Relaxed structures: NbV2W9

In NbV2W9, a fraction x of the V atoms was replaced by Ta. Every composition used one cell of 12 atoms with 2 of these sites, and the atoms and the lattice relaxed.

NbV2W9 (Immm), relaxed in SOGGA11 (VASP):
{"group": "Immm", "cell": {"a": 4.482, "b": 6.338, "c": 13.437}, "sites": [["Nb", "2a", 0, 0, 0], ["V", "4i", 0, 0, 0.3334], ["W", "2d", 0, 0.5, 0], ["W", "4h", 0, 0.2471, 0.5], ["W", "4j", 0, 0.5, 0.3317], ["W", "8l", 0, 0.2514, 0.1679]]}

TaNbVW9 (Imm2), relaxed in PBEsol (our DFT code):
{"group": "Imm2", "cell": {"a": 4.465, "b": 6.314, "c": 13.38}, "sites": [["Nb", "2a", 0, 0, 0.9997], ["Ta", "2a", 0, 0, 0.6668], ["V", "2a", 0, 0, 0.3335], ["W", "2b", 0, 0.5, 0.3328], ["W", "2b", 0, 0.5, 0.668], ["W", "2b", 0, 0.5, 0.9993], ["W", "4d", 0, 0.247, 0.1685], ["W", "4d", 0, 0.2481, 0.4979], ["W", "4d", 0, 0.2547, 0.8336]]}

TaNbVW9 (Imm2), relaxed in SOGGA11 (VASP):
{"group": "Imm2", "cell": {"a": 4.514, "b": 6.383, "c": 13.529}, "sites": [["Nb", "2b", 0, 0.5, 0.9999], ["Ta", "2b", 0, 0.5, 0.6666], ["V", "2b", 0, 0.5, 0.3336], ["W", "2a", 0, 0, 0.3327], ["W", "2a", 0, 0, 0.6685], ["W", "2a", 0, 0, 0.9988], ["W", "4d", 0, 0.2466, 0.8339], ["W", "4d", 0, 0.2506, 0.4982], ["W", "4d", 0, 0.2529, 0.1679]]}

TaNbVW9 (Imm2), relaxed in r2SCAN+SOC (our DFT code):
{"group": "Imm2", "cell": {"a": 4.488, "b": 6.349, "c": 13.453}, "sites": [["Nb", "2a", 0, 0, 0.9997], ["Ta", "2a", 0, 0, 0.6668], ["V", "2a", 0, 0, 0.3336], ["W", "2b", 0, 0.5, 0.3326], ["W", "2b", 0, 0.5, 0.668], ["W", "2b", 0, 0.5, 0.9995], ["W", "4d", 0, 0.247, 0.1686], ["W", "4d", 0, 0.2479, 0.4979], ["W", "4d", 0, 0.2549, 0.8335]]}

TaNbVW9 (Imm2), relaxed in HSE06 (our DFT code):
{"group": "Imm2", "cell": {"a": 4.479, "b": 6.332, "c": 13.417}, "sites": [["Nb", "2a", 0, 0, 0.9998], ["Ta", "2a", 0, 0, 0.6667], ["V", "2a", 0, 0, 0.3335], ["W", "2b", 0, 0.5, 0.3327], ["W", "2b", 0, 0.5, 0.6679], ["W", "2b", 0, 0.5, 0.9994], ["W", "4d", 0, 0.2466, 0.1687], ["W", "4d", 0, 0.248, 0.4976], ["W", "4d", 0, 0.2553, 0.8337]]}

Ta2NbW9 (Immm), relaxed in PBEsol (our DFT code):
{"group": "Immm", "cell": {"a": 4.497, "b": 6.358, "c": 13.48}, "sites": [["Nb", "2a", 0, 0, 0], ["Ta", "4i", 0, 0, 0.3335], ["W", "2d", 0, 0.5, 0], ["W", "4h", 0, 0.2507, 0.5], ["W", "4j", 0, 0.5, 0.3328], ["W", "8l", 0, 0.2496, 0.1664]]}

Ta2NbW9 (Immm), relaxed in SOGGA11 (VASP):
{"group": "Immm", "cell": {"a": 4.545, "b": 6.425, "c": 13.619}, "sites": [["Nb", "2a", 0, 0, 0], ["Ta", "4i", 0, 0, 0.3336], ["W", "2d", 0, 0.5, 0], ["W", "4h", 0, 0.2515, 0.5], ["W", "4j", 0, 0.5, 0.3327], ["W", "8l", 0, 0.2492, 0.1661]]}

Ta2NbW9 (Immm), relaxed in r2SCAN+SOC (our DFT code):
{"group": "Immm", "cell": {"a": 4.519, "b": 6.393, "c": 13.557}, "sites": [["Nb", "2a", 0, 0, 0], ["Ta", "4i", 0, 0, 0.3335], ["W", "2d", 0, 0.5, 0], ["W", "4h", 0, 0.2507, 0.5], ["W", "4j", 0, 0.5, 0.3325], ["W", "8l", 0, 0.2496, 0.1665]]}
